Relaxed structures: LaAuS2

In LaAuS2, one S atom in 16 was replaced by N, Cl or Te. All runs used one cell of 32 atoms, in which the atoms and the lattice relaxed.

LaAuS2 (Pnnm), relaxed in r2SCAN:
{"group": "Pnnm", "cell": {"a": 6.271, "b": 7.373, "c": 4.453}, "sites": [["Au", "2c", 0, 0.5, 0], ["La", "2a", 0, 0, 0], ["S", "4g", 0.2051, 0.1889, 0.5]]}

N substituting for S in LaAuS2 (Pnnm), 1 in 16, relaxed in r2SCAN:
32
Lattice="-6.2979 7.3141 0 -6.2641 -7.2851 0 6.281 -0.0145 8.7692" pbc="T T T"
N -4.387 -4.774 0
Au -6.089 -3.589 0
S -8.056 -2.347 0
S -1.874 -2.129 0
La -6.328 0.034 0
La -12.011 0.542 0
S -4.535 2.328 0
Au -6.401 3.719 0
La -3.33 -3.799 1.933
Au -3.092 -0.007 2.12
S -4.99 5.899 2.099
S -4.979 -1.351 2.172
Au -9.371 -0.053 2.234
S -1.249 1.396 2.157
La -3.151 3.602 2.246
S -7.577 1.394 2.255
S -4.495 -5.053 4.339
S -1.923 -2.29 4.292
La -0.016 -0.105 4.339
Au -0.061 -3.664 4.388
La -6.297 -0.091 4.43
S -4.512 2.246 4.43
Au -0.078 3.636 4.382
S -1.94 5.009 4.477
La -3.134 -3.697 6.523
Au -3.09 -0.068 6.536
S -1.296 1.379 6.514
S -1.233 -5.904 6.612
S 1.302 -1.366 6.597
Au 3.189 -0.022 6.649
S -4.973 -1.4 6.67
La -3.346 3.501 6.836

N substituting for S in LaAuS2 (Pnnm), 1 in 16, relaxed in PBEsol:
32
Lattice="-6.1372 7.202 0 -6.0757 -7.1488 0 6.1064 -0.0266 8.7007" pbc="T T T"
N -4.258 -4.671 0
Au -5.939 -3.474 0
S -7.901 -2.241 0
S -1.818 -2.007 0
La -6.221 0.099 0
La -11.711 0.554 0
S -4.376 2.267 0
Au -6.202 3.705 0
La -3.208 -3.722 1.916
S -4.897 5.767 2.041
S -4.888 -1.364 2.087
Au -2.997 -0.033 2.101
S -1.176 1.385 2.196
La -3.064 3.535 2.229
Au -9.09 -0.062 2.256
S -7.326 1.417 2.302
S -4.332 -4.962 4.29
S -1.92 -2.202 4.252
La 0.06 -0.147 4.315
Au -0.119 3.564 4.338
Au -0.088 -3.611 4.363
La -6.046 -0.12 4.386
S -4.363 2.213 4.411
S -1.951 4.974 4.449
Au -2.983 -0.089 6.445
S -1.22 1.39 6.399
S -1.146 -5.79 6.505
La -3.034 -3.64 6.472
S 1.219 -1.39 6.614
Au 3.109 -0.06 6.6
S -4.866 -1.409 6.66
La -3.238 3.453 6.785

Cl substituting for S in LaAuS2 (Pnnm), 1 in 16, relaxed in r2SCAN:
32
Lattice="-6.0988 7.4933 0 -6.1404 -7.53 0 6.1196 0.0183 8.9214" pbc="T T T"
Cl -4.361 -5.116 0
Au -6.281 -3.724 0
S -8.039 -2.297 0
La -6.101 -0.056 0
S -4.289 2.268 0
Au -6.109 3.687 0
S -7.956 5.078 0
La -6.178 7.328 0
Au -9.212 -0.039 2.237
Au -3.015 -0.012 2.188
S -7.392 1.388 2.191
S -1.199 1.428 2.168
La -3.09 3.716 2.205
S -4.841 -1.437 2.251
S -4.888 6.06 2.264
La -2.943 -3.685 2.376
S -4.287 -5.191 4.449
Au -6.11 -3.769 4.438
S -1.78 5.199 4.359
Au 0.01 -3.751 4.484
La -6.12 0.033 4.463
La 0 0.051 4.459
S -4.266 2.321 4.473
S -1.801 -2.313 4.562
La -2.922 3.826 6.546
La -3.111 -3.795 6.716
S -4.909 -1.451 6.658
S 1.278 -1.419 6.67
Au -3.092 -0.021 6.684
Au 3.105 0.006 6.734
S -1.273 1.406 6.73
S -1.219 -6.084 6.753

Cl substituting for S in LaAuS2 (Pnnm), 1 in 16, relaxed in PBEsol:
32
Lattice="-5.935 7.3771 0 -5.9664 -7.4059 0 5.9507 0.0144 8.8444" pbc="T T T"
Cl -4.195 -5.005 0
Au -6.156 -3.694 0
S -7.894 -2.243 0
La -5.926 -0.119 0
S -4.161 2.181 0
Au -5.961 3.618 0
S -7.751 5.076 0
La -5.88 7.204 0
Au -2.928 -0.003 2.144
S -7.168 1.388 2.122
S -1.118 1.433 2.086
Au -8.953 -0.069 2.232
La -3.029 3.629 2.189
La -2.826 -3.591 2.349
S -4.742 -1.429 2.281
S -4.805 5.919 2.312
S -1.765 5.148 4.287
S -4.122 -5.13 4.376
Au -5.922 -3.687 4.38
La -6.002 0.09 4.426
La -0.052 0.104 4.419
Au 0.029 -3.673 4.464
S -4.106 2.261 4.469
S -1.781 -2.244 4.558
S -4.821 -1.472 6.532
La -2.81 3.8 6.495
S 1.209 -1.414 6.563
Au -3.002 -0.055 6.613
La -3.045 -3.763 6.656
Au 3.023 0.011 6.7
S -1.217 1.403 6.723
S -1.134 -5.958 6.758

Te substituting for S in LaAuS2 (Pnnm), 1 in 16, relaxed in r2SCAN:
32
Lattice="-6.2798 7.3501 0 -6.3925 -7.446 0 6.3362 0.0479 8.9583" pbc="T T T"
Te -4.525 -5.201 0
Au -6.588 -3.662 0
S -8.385 -2.205 0
La -6.32 -0.097 0
La -0.24 -0.146 0
S -4.413 2.209 0
Au -6.272 3.575 0
S -8.176 4.889 0
S -7.643 1.28 2.238
La -3.155 3.715 2.188
S -5.021 5.978 2.247
S -5.006 -1.452 2.26
Au -9.561 -0.052 2.253
Au -3.169 -0.042 2.267
S -1.332 1.366 2.25
La -3.025 -3.651 2.406
S -1.752 5.118 4.341
S -4.4 2.288 4.428
S -4.456 -5.11 4.53
Au -6.313 -3.737 4.459
La -6.282 0.005 4.482
La 0.054 0.053 4.476
Au -6.257 3.661 4.5
S -1.808 -2.28 4.617
La -2.968 3.747 6.553
S -1.388 -6.032 6.708
S -5.078 -1.42 6.712
S 1.331 -1.404 6.698
Au -3.225 -0.004 6.705
Au 3.167 0.006 6.692
S -1.307 1.328 6.72
La -3.211 -3.683 6.77

Te substituting for S in LaAuS2 (Pnnm), 1 in 16, relaxed in PBEsol:
32
Lattice="-6.1122 7.2297 0 -6.2314 -7.3321 0 6.1718 0.0512 8.8837" pbc="T T T"
Au -6.429 -3.646 0
S -8.2 -2.165 0
La -6.127 -0.145 0
La -0.237 -0.131 0
Te -10.454 2.077 0
S -4.273 2.129 0
Au -6.123 3.499 0
S -8.005 4.836 0
Au -9.35 -0.034 2.18
S -7.411 1.263 2.185
S -1.267 1.386 2.222
La -3.094 3.655 2.165
S -4.944 5.857 2.231
S -4.899 -1.47 2.27
Au -3.096 -0.026 2.263
La -2.903 -3.586 2.398
S -1.725 5.066 4.276
Au -6.13 -3.672 4.408
La -6.135 0.018 4.445
La 0.037 0.069 4.439
S -4.238 2.213 4.403
S -4.298 -5.068 4.481
Au -6.07 3.609 4.476
S -1.784 -2.215 4.607
La -2.844 3.695 6.486
S 1.273 -1.419 6.613
Au 3.076 0.025 6.62
S -1.327 -5.895 6.662
La -3.153 -3.626 6.718
S -5.003 -1.424 6.652
Au -3.179 0.017 6.704
S -1.239 1.314 6.698
